Relaxed structures: HfNi2Si2

In HfNi2Si2, one Ni atom in 10 was replaced by Ga or Ge. All runs used one cell of 25 atoms, in which the atoms and the lattice relaxed.

HfNi2Si2 (I4/mmm), relaxed in HSE03:
{"group": "I4/mmm", "cell": {"a": 3.743, "c": 9.549}, "sites": [["Hf", "2a", 0, 0, 0], ["Ni", "4d", 0, 0.5, 0.25], ["Si", "4e", 0, 0, 0.3793]]}

Ga substituting for Ni in HfNi2Si2 (I4/mmm), 1 in 10, relaxed in r2SCAN:
{"group": "I-4", "cell": {"a": 8.308, "c": 9.796}, "sites": [["Ga", "2d", 0, 0.5, 0.75], ["Hf", "2a", 0, 0, 0], ["Hf", "8g", 0.0975, 0.6983, 0.4968], ["Ni", "2c", 0, 0.5, 0.25], ["Ni", "8g", 0.0971, 0.2067, 0.7475], ["Ni", "8g", 0.0994, 0.1982, 0.2518], ["Si", "4e", 0, 0, 0.3817], ["Si", "8g", 0.1013, 0.702, 0.1244], ["Si", "8g", 0.1052, 0.7121, 0.8902]]}

Ga substituting for Ni in HfNi2Si2 (I4/mmm), 1 in 10, relaxed in PBEsol:
{"group": "I-4", "cell": {"a": 8.278, "c": 9.787}, "sites": [["Ga", "2d", 0, 0.5, 0.75], ["Hf", "2a", 0, 0, 0], ["Hf", "8g", 0.0976, 0.6982, 0.497], ["Ni", "2c", 0, 0.5, 0.25], ["Ni", "8g", 0.0972, 0.2066, 0.7474], ["Ni", "8g", 0.0996, 0.198, 0.252], ["Si", "4e", 0, 0, 0.382], ["Si", "8g", 0.1012, 0.7021, 0.1243], ["Si", "8g", 0.1052, 0.7124, 0.8905]]}

Ga substituting for Ni in HfNi2Si2 (I4/mmm), 1 in 10, relaxed in r2SCAN+rVV10:
{"group": "I-4", "cell": {"a": 8.285, "c": 9.78}, "sites": [["Ga", "2d", 0, 0.5, 0.75], ["Hf", "2a", 0, 0, 0], ["Hf", "8g", 0.0975, 0.6982, 0.4969], ["Ni", "2c", 0, 0.5, 0.25], ["Ni", "8g", 0.0971, 0.2066, 0.7475], ["Ni", "8g", 0.0994, 0.1981, 0.2518], ["Si", "4e", 0, 0, 0.3818], ["Si", "8g", 0.1013, 0.702, 0.1243], ["Si", "8g", 0.1052, 0.7121, 0.8903]]}

Ga substituting for Ni in HfNi2Si2 (I4/mmm), 1 in 10, relaxed in HSE06:
{"group": "I-4", "cell": {"a": 8.351, "c": 9.715}, "sites": [["Ga", "2d", 0, 0.5, 0.75], ["Hf", "2a", 0, 0, 0], ["Hf", "8g", 0.0973, 0.6987, 0.4958], ["Ni", "2c", 0, 0.5, 0.25], ["Ni", "8g", 0.0963, 0.2084, 0.7475], ["Ni", "8g", 0.0988, 0.1983, 0.2516], ["Si", "4e", 0, 0, 0.3802], ["Si", "8g", 0.1018, 0.7023, 0.1264], ["Si", "8g", 0.1057, 0.7131, 0.89]]}

Ga substituting for Ni in HfNi2Si2 (I4/mmm), 1 in 10, relaxed in HSE03:
{"group": "I-4", "cell": {"a": 8.354, "c": 9.728}, "sites": [["Ga", "2d", 0, 0.5, 0.75], ["Hf", "2a", 0, 0, 0], ["Hf", "8g", 0.0973, 0.6986, 0.4959], ["Ni", "2c", 0, 0.5, 0.25], ["Ni", "8g", 0.0964, 0.2082, 0.7475], ["Ni", "8g", 0.0988, 0.1983, 0.2516], ["Si", "4e", 0, 0, 0.3804], ["Si", "8g", 0.1017, 0.7023, 0.1263], ["Si", "8g", 0.1057, 0.7131, 0.89]]}

Ge substituting for Ni in HfNi2Si2 (I4/mmm), 1 in 10, relaxed in r2SCAN:
{"group": "I-4", "cell": {"a": 8.31, "c": 9.8}, "sites": [["Ge", "2d", 0, 0.5, 0.75], ["Hf", "2a", 0, 0, 0], ["Hf", "8g", 0.0972, 0.6983, 0.4971], ["Ni", "2c", 0, 0.5, 0.25], ["Ni", "8g", 0.0963, 0.2084, 0.7474], ["Ni", "8g", 0.0996, 0.1981, 0.2518], ["Si", "4e", 0, 0, 0.3815], ["Si", "8g", 0.1013, 0.7019, 0.1252], ["Si", "8g", 0.1062, 0.7139, 0.8912]]}

Ge substituting for Ni in HfNi2Si2 (I4/mmm), 1 in 10, relaxed in PBEsol:
{"group": "I-4", "cell": {"a": 8.28, "c": 9.793}, "sites": [["Ge", "2d", 0, 0.5, 0.75], ["Hf", "2a", 0, 0, 0], ["Hf", "8g", 0.0973, 0.6981, 0.4974], ["Ni", "2c", 0, 0.5, 0.25], ["Ni", "8g", 0.0964, 0.2082, 0.7471], ["Ni", "8g", 0.0999, 0.1979, 0.2522], ["Si", "4e", 0, 0, 0.3818], ["Si", "8g", 0.101, 0.7022, 0.1252], ["Si", "8g", 0.1063, 0.7143, 0.8917]]}

Ge substituting for Ni in HfNi2Si2 (I4/mmm), 1 in 10, relaxed in r2SCAN+rVV10:
{"group": "I-4", "cell": {"a": 8.287, "c": 9.785}, "sites": [["Ge", "2d", 0, 0.5, 0.75], ["Hf", "2a", 0, 0, 0], ["Hf", "8g", 0.0972, 0.6982, 0.4972], ["Ni", "2c", 0, 0.5, 0.25], ["Ni", "8g", 0.0963, 0.2084, 0.7474], ["Ni", "8g", 0.0996, 0.198, 0.2518], ["Si", "4e", 0, 0, 0.3816], ["Si", "8g", 0.1013, 0.702, 0.1251], ["Si", "8g", 0.1062, 0.7139, 0.8913]]}

Ge substituting for Ni in HfNi2Si2 (I4/mmm), 1 in 10, relaxed in HSE06:
{"group": "I-4", "cell": {"a": 8.341, "c": 9.737}, "sites": [["Ge", "2d", 0, 0.5, 0.75], ["Hf", "2a", 0, 0, 0], ["Hf", "8g", 0.0971, 0.6984, 0.4965], ["Ni", "2c", 0, 0.5, 0.25], ["Ni", "8g", 0.0956, 0.2103, 0.7475], ["Ni", "8g", 0.0988, 0.1979, 0.2513], ["Si", "4e", 0, 0, 0.3803], ["Si", "8g", 0.1019, 0.7018, 0.1269], ["Si", "8g", 0.1067, 0.7147, 0.8911]]}

Ge substituting for Ni in HfNi2Si2 (I4/mmm), 1 in 10, relaxed in HSE03:
{"group": "I-4", "cell": {"a": 8.345, "c": 9.746}, "sites": [["Ge", "2d", 0, 0.5, 0.75], ["Hf", "2a", 0, 0, 0], ["Hf", "8g", 0.0971, 0.6984, 0.4965], ["Ni", "2c", 0, 0.5, 0.25], ["Ni", "8g", 0.0957, 0.2101, 0.7474], ["Ni", "8g", 0.0989, 0.1979, 0.2514], ["Si", "4e", 0, 0, 0.3803], ["Si", "8g", 0.1019, 0.7018, 0.1268], ["Si", "8g", 0.1067, 0.7147, 0.8911]]}
